Crystal record: CsK2I2Br (Cmmm)

This crystal was built from CsK2Br3 (I4/mmm) by replacing 66.7% of the Br by I in an ordered pattern.

How was it computed?
We optimised the atoms and lattice with plane-wave r2SCAN in our DFT code, keeping the symmetry. For comparison we relaxed it with the hybrid HSE06 (our DFT code) and PBEsol (our DFT code).

Computing times, on virtual CPUs of a shared AMD EPYC server
Method | k-points | One run
r2SCAN (our DFT code) | 4×4×4 | 74 s on 2 CPUs
r2SCAN (GPAW) | 4×4×4 | not given
PBEsol (our DFT code) | 4×4×4 | 67 s on 1 CPU
MS-PBEl (VASP) | 4×4×4 | not given
r2SCAN+D4 (our DFT code) | 4×4×4 | 54 s on 2 CPUs
HSE06 (our DFT code) | 3×3×3 | 57 s on 4 CPUs
HSEsol (our DFT code) | 3×3×3 | 85 s on 4 CPUs
One run is the wall time to compute the 12-atom cell from scratch, at fixed geometry with those k-points, plus any analysis of its bands, orbitals and charges, which differs between methods. Semilocal runs correct the energies, forces and stresses of HSE06 (our DFT code) and HSEsol (our DFT code) for a coarse k-mesh, and a single run's time leaves them out.

Spin-orbit coupling is left out of the properties listed below, though the crystal holds I. The formation energy's elemental references include the Br2 molecule and the I2 molecule.

Where are the atoms?
The crystal is orthorhombic, Cmmm (No. 65), with a = 7.319 Å, b = 21.451 Å, c = 7.318 Å. Its sites are K 4i (0, 0.3250, 0), 4j (0, 0.1656, 1/2); I 2b (0, 1/2, 0), 2d (0, 0, 1/2), 4j (0, 0.3258, 1/2); Br 4i (0, 0.1718, 0); Cs 2a (0, 0, 0), 2c (0, 1/2, 1/2).

What is known of its stability?
At 0 K, r2SCAN in the program GPAW finds a vibration that is very soft or unstable. Its r2SCAN energy of mixing from CsK2Br3 and CsK2I3 in the I4/mmm structure is +21 meV/atom.

What does the calculation predict?
Band gap (eV): r2SCAN gives 4.40, HSE06 gives 4.77, PBEsol gives 3.75
Formation energy (eV/atom): r2SCAN gives −1.883, HSE06 gives −1.752, PBEsol gives −1.686
Volume per atom (Å³): r2SCAN gives 47.88, HSE06 gives 48.67, PBEsol gives 45.89
Bulk modulus (GPa): r2SCAN gives 11
Harmonic-mean electron mass (m_e): r2SCAN gives 0.379, PBEsol gives 0.358
Long-wavelength refractive index: PBEsol gives 1.67

In r2SCAN the gap is direct in this ordered cell; the valence edge is mainly I p.